Relaxed structures: Rb4KF5

Films of Rb4KF5 with (100) faces were cut to different thicknesses. Each has the bulk's composition, and bare surfaces. Indices refer to the conventional cell of the ordered crystal (I4/mmm). On the cubic axes of the simpler crystal in which K and Rb aren't told apart, (100) is of the type {110}. The in-plane lattice was held at the bulk's, and all atoms relaxed.

Rb4KF5 (I4/mmm), relaxed in PBEsol:
{"group": "I4/mmm", "cell": {"a": 3.932, "c": 27.745}, "sites": [["F", "2b", 0, 0, 0.5], ["F", "4e", 0, 0, 0.0964], ["F", "4e", 0, 0, 0.3001], ["K", "2a", 0, 0, 0], ["Rb", "4e", 0, 0, 0.199], ["Rb", "4e", 0, 0, 0.4017]]}

Rb4KF5 (I4/mmm), relaxed in r2SCAN:
{"group": "I4/mmm", "cell": {"a": 3.949, "c": 27.863}, "sites": [["F", "2b", 0, 0, 0.5], ["F", "4e", 0, 0, 0.0962], ["F", "4e", 0, 0, 0.3], ["K", "2a", 0, 0, 0], ["Rb", "4e", 0, 0, 0.1989], ["Rb", "4e", 0, 0, 0.4016]]}

Rb4KF5 (I4/mmm), relaxed in r2SCAN+SOC:
{"group": "I4/mmm", "cell": {"a": 3.949, "c": 27.863}, "sites": [["F", "2b", 0, 0, 0.5], ["F", "4e", 0, 0, 0.0962], ["F", "4e", 0, 0, 0.3], ["K", "2a", 0, 0, 0], ["Rb", "4e", 0, 0, 0.1989], ["Rb", "4e", 0, 0, 0.4016]]}

The (100) surface of Rb4KF5 (I4/mmm), 3.9 Å film, relaxed in HSE06:
20
Lattice="28.1306 0 0 0 3.9862 0 0 0 14.9661" pbc="T T F"
Rb 2.813 1.993 6.399
Rb 25.317 1.993 6.399
F 0 1.993 6.563
Rb 8.491 1.993 6.589
Rb 19.64 1.993 6.589
F 5.644 1.993 6.696
F 22.486 1.993 6.696
F 11.351 1.993 6.894
K 14.065 1.993 6.9
F 16.78 1.993 6.894
K 0 0 8.066
F 2.714 0 8.072
F 25.416 0 8.072
F 8.421 0 8.27
F 19.71 0 8.27
Rb 5.574 0 8.377
F 14.065 0 8.403
Rb 22.556 0 8.377
Rb 11.252 0 8.567
Rb 16.879 0 8.567

The (100) surface of Rb4KF5 (I4/mmm), 3.9 Å film, relaxed in PBEsol:
20
Lattice="27.745 0 0 0 3.9321 0 0 0 14.9661" pbc="T T F"
Rb 2.778 1.966 6.395
Rb 24.967 1.966 6.395
F 0 1.966 6.563
Rb 8.377 1.966 6.597
Rb 19.368 1.966 6.597
F 5.57 1.966 6.698
F 22.176 1.966 6.698
F 11.191 1.966 6.906
K 13.873 1.966 6.907
F 16.554 1.966 6.906
K 0 0 8.059
F 2.681 0 8.06
F 25.064 0 8.06
F 8.303 0 8.268
F 19.442 0 8.268
Rb 5.496 0 8.369
F 13.873 0 8.403
Rb 22.249 0 8.369
Rb 11.094 0 8.571
Rb 16.651 0 8.571

The (100) surface of Rb4KF5 (I4/mmm), 3.9 Å film, relaxed in r2SCAN:
20
Lattice="27.8641 0 0 0 3.9489 0 0 0 14.9661" pbc="T T F"
Rb 2.791 1.974 6.379
Rb 25.073 1.974 6.379
F 0 1.974 6.557
Rb 8.415 1.974 6.578
Rb 19.449 1.974 6.578
F 5.595 1.974 6.681
F 22.269 1.974 6.681
F 11.244 1.974 6.887
K 13.932 1.974 6.886
F 16.62 1.974 6.887
K 0 0 8.08
F 2.688 0 8.079
F 25.176 0 8.079
F 8.337 0 8.285
F 19.527 0 8.285
Rb 5.517 0 8.388
F 13.932 0 8.409
Rb 22.347 0 8.388
Rb 11.141 0 8.587
Rb 16.723 0 8.587

The (100) surface of Rb4KF5 (I4/mmm), 5.9 Å film, relaxed in HSE06:
30
Lattice="28.1306 0 0 0 3.9862 0 0 0 16.9321" pbc="T T F"
Rb 2.785 1.993 6.55
Rb 8.485 1.993 6.525
Rb 19.646 1.993 6.525
Rb 25.345 1.993 6.55
F 5.65 1.993 6.576
F 11.37 1.993 6.582
F 16.761 1.993 6.582
F 22.481 1.993 6.576
F 0 1.993 6.7
K 14.065 1.993 6.664
K 0 0 8.466
F 2.754 0 8.466
Rb 5.63 0 8.466
F 8.466 0 8.466
Rb 11.295 0 8.466
F 14.065 0 8.466
Rb 16.836 0 8.466
F 19.665 0 8.466
Rb 22.501 0 8.466
F 25.377 0 8.466
F 0 1.993 10.232
F 11.37 1.993 10.35
K 14.065 1.993 10.269
F 16.761 1.993 10.35
Rb 2.785 1.993 10.383
F 5.65 1.993 10.356
Rb 8.485 1.993 10.407
Rb 19.646 1.993 10.407
F 22.481 1.993 10.356
Rb 25.345 1.993 10.383

The (100) surface of Rb4KF5 (I4/mmm), 5.9 Å film, relaxed in PBEsol:
30
Lattice="27.745 0 0 0 3.9321 0 0 0 16.9321" pbc="T T F"
Rb 2.751 1.966 6.573
F 5.572 1.966 6.597
Rb 8.368 1.966 6.55
F 11.208 1.966 6.602
F 16.537 1.966 6.602
Rb 19.377 1.966 6.55
F 22.173 1.966 6.597
Rb 24.994 1.966 6.573
F 0 1.966 6.722
K 13.873 1.966 6.683
K 0 0 8.466
F 2.718 0 8.466
Rb 5.551 0 8.466
F 8.346 0 8.466
Rb 11.136 0 8.466
F 13.873 0 8.466
Rb 16.609 0 8.466
F 19.399 0 8.466
Rb 22.194 0 8.466
F 25.027 0 8.466
F 0 1.966 10.21
K 13.873 1.966 10.249
F 5.572 1.966 10.336
F 11.208 1.966 10.33
F 16.537 1.966 10.33
F 22.173 1.966 10.336
Rb 2.751 1.966 10.359
Rb 8.368 1.966 10.382
Rb 19.377 1.966 10.382
Rb 24.994 1.966 10.359

The (100) surface of Rb4KF5 (I4/mmm), 5.9 Å film, relaxed in r2SCAN:
30
Lattice="27.8641 0 0 0 3.9489 0 0 0 16.9321" pbc="T T F"
Rb 8.406 1.974 6.531
Rb 19.458 1.974 6.531
Rb 2.763 1.974 6.556
F 5.598 1.974 6.578
F 11.262 1.974 6.586
F 16.602 1.974 6.586
F 22.266 1.974 6.578
Rb 25.101 1.974 6.556
F 0 1.974 6.715
K 13.932 1.974 6.675
K 0 0 8.466
F 2.725 0 8.466
Rb 5.572 0 8.466
F 8.38 0 8.466
Rb 11.18 0 8.466
F 13.932 0 8.466
Rb 16.684 0 8.466
F 19.485 0 8.466
Rb 22.292 0 8.466
F 25.139 0 8.466
F 0 1.974 10.217
F 11.262 1.974 10.346
K 13.932 1.974 10.257
F 16.602 1.974 10.346
Rb 2.763 1.974 10.376
F 5.598 1.974 10.354
Rb 8.406 1.974 10.401
Rb 19.458 1.974 10.401
F 22.266 1.974 10.354
Rb 25.101 1.974 10.376

The (100) surface of Rb4KF5 (I4/mmm), 7.9 Å film, relaxed in HSE06:
40
Lattice="28.1306 0 0 0 3.9862 0 0 0 18.8982" pbc="T T F"
Rb 2.795 1.993 6.444
Rb 25.336 1.993 6.444
Rb 8.51 1.993 6.499
Rb 19.621 1.993 6.499
F 5.653 1.993 6.596
F 22.477 1.993 6.596
F 0 1.993 6.671
F 11.376 1.993 6.702
F 16.755 1.993 6.702
K 14.065 1.993 6.779
F 2.746 0 8.241
F 25.385 0 8.241
K 0 0 8.324
F 8.456 0 8.315
F 19.675 0 8.315
Rb 5.623 0 8.397
Rb 22.508 0 8.397
Rb 11.289 0 8.509
F 14.065 0 8.46
Rb 16.841 0 8.509
F 0 1.993 10.438
Rb 2.776 1.993 10.389
Rb 25.355 1.993 10.389
Rb 8.442 1.993 10.501
Rb 19.688 1.993 10.501
F 5.609 1.993 10.584
K 14.065 1.993 10.574
F 22.521 1.993 10.584
F 11.32 1.993 10.657
F 16.811 1.993 10.657
K 0 0 12.119
F 2.69 0 12.196
F 14.065 0 12.227
F 25.441 0 12.196
F 8.412 0 12.302
F 19.719 0 12.302
Rb 5.555 0 12.399
Rb 22.575 0 12.399
Rb 11.271 0 12.455
Rb 16.86 0 12.455

The (100) surface of Rb4KF5 (I4/mmm), 7.9 Å film, relaxed in PBEsol:
40
Lattice="27.745 0 0 0 3.9321 0 0 0 18.8982" pbc="T T F"
Rb 2.758 1.966 6.48
Rb 8.389 1.966 6.532
Rb 19.356 1.966 6.532
Rb 24.988 1.966 6.48
F 5.574 1.966 6.635
F 22.171 1.966 6.635
F 0 1.966 6.713
F 11.212 1.966 6.736
F 16.533 1.966 6.736
K 13.873 1.966 6.805
F 2.709 0 8.26
F 8.336 0 8.329
F 19.409 0 8.329
F 25.036 0 8.26
K 0 0 8.352
Rb 5.543 0 8.422
Rb 22.202 0 8.422
Rb 11.129 0 8.527
F 13.873 0 8.47
Rb 16.616 0 8.527
F 0 1.966 10.428
Rb 2.743 1.966 10.371
Rb 25.002 1.966 10.371
Rb 8.329 1.966 10.476
K 13.873 1.966 10.546
Rb 19.416 1.966 10.476
F 5.536 1.966 10.57
F 11.163 1.966 10.638
F 16.582 1.966 10.638
F 22.209 1.966 10.57
K 0 0 12.093
F 2.66 0 12.162
F 13.873 0 12.185
F 25.085 0 12.162
F 8.299 0 12.263
F 19.446 0 12.263
Rb 5.484 0 12.366
Rb 11.115 0 12.418
Rb 16.63 0 12.418
Rb 22.261 0 12.366

The (100) surface of Rb4KF5 (I4/mmm), 7.9 Å film, relaxed in r2SCAN:
40
Lattice="27.8641 0 0 0 3.9489 0 0 0 18.8982" pbc="T T F"
Rb 2.77 1.974 6.453
Rb 8.428 1.974 6.507
Rb 19.436 1.974 6.507
Rb 25.094 1.974 6.453
F 5.6 1.974 6.613
F 22.264 1.974 6.613
F 0 1.974 6.706
F 11.266 1.974 6.72
F 16.598 1.974 6.72
K 13.932 1.974 6.797
F 2.716 0 8.261
F 8.37 0 8.333
F 19.495 0 8.333
F 25.148 0 8.261
K 0 0 8.368
Rb 5.565 0 8.433
Rb 22.3 0 8.433
Rb 11.174 0 8.542
F 13.932 0 8.486
Rb 16.69 0 8.542
F 0 1.974 10.413
Rb 2.758 1.974 10.356
Rb 25.106 1.974 10.356
Rb 8.367 1.974 10.466
K 13.932 1.974 10.53
Rb 19.497 1.974 10.466
F 5.563 1.974 10.565
F 11.216 1.974 10.637
F 16.648 1.974 10.637
F 22.302 1.974 10.565
K 0 0 12.102
F 2.666 0 12.178
F 13.932 0 12.193
F 25.198 0 12.178
F 8.332 0 12.285
F 19.532 0 12.285
Rb 5.504 0 12.391
Rb 11.162 0 12.445
Rb 16.702 0 12.445
Rb 22.36 0 12.391

The (100) surface of Rb4KF5 (I4/mmm), 7.9 Å film, relaxed in r2SCAN+SOC:
40
Lattice="27.8622 0 0 0 3.9489 0 0 0 18.8982" pbc="T T F"
Rb 2.77 1.974 6.45
Rb 8.428 1.974 6.508
Rb 19.434 1.974 6.508
Rb 25.092 1.974 6.45
F 5.6 1.974 6.612
F 22.262 1.974 6.612
F 0 1.974 6.701
F 11.266 1.974 6.724
F 16.596 1.974 6.724
K 13.931 1.974 6.801
F 2.716 0 8.258
F 8.369 0 8.334
F 19.493 0 8.334
F 25.146 0 8.258
K 0 0 8.363
Rb 5.564 0 8.431
Rb 22.298 0 8.431
Rb 11.173 0 8.546
F 13.931 0 8.49
Rb 16.689 0 8.546
F 0 1.974 10.409
Rb 2.758 1.974 10.352
Rb 25.104 1.974 10.352
Rb 8.367 1.974 10.467
K 13.931 1.974 10.535
Rb 19.495 1.974 10.467
F 5.562 1.974 10.564
F 11.215 1.974 10.641
F 16.647 1.974 10.641
F 22.3 1.974 10.564
K 0 0 12.097
F 2.665 0 12.174
F 13.931 0 12.197
F 25.197 0 12.174
F 8.331 0 12.286
F 19.531 0 12.286
Rb 5.503 0 12.39
Rb 11.161 0 12.448
Rb 16.701 0 12.448
Rb 22.359 0 12.39
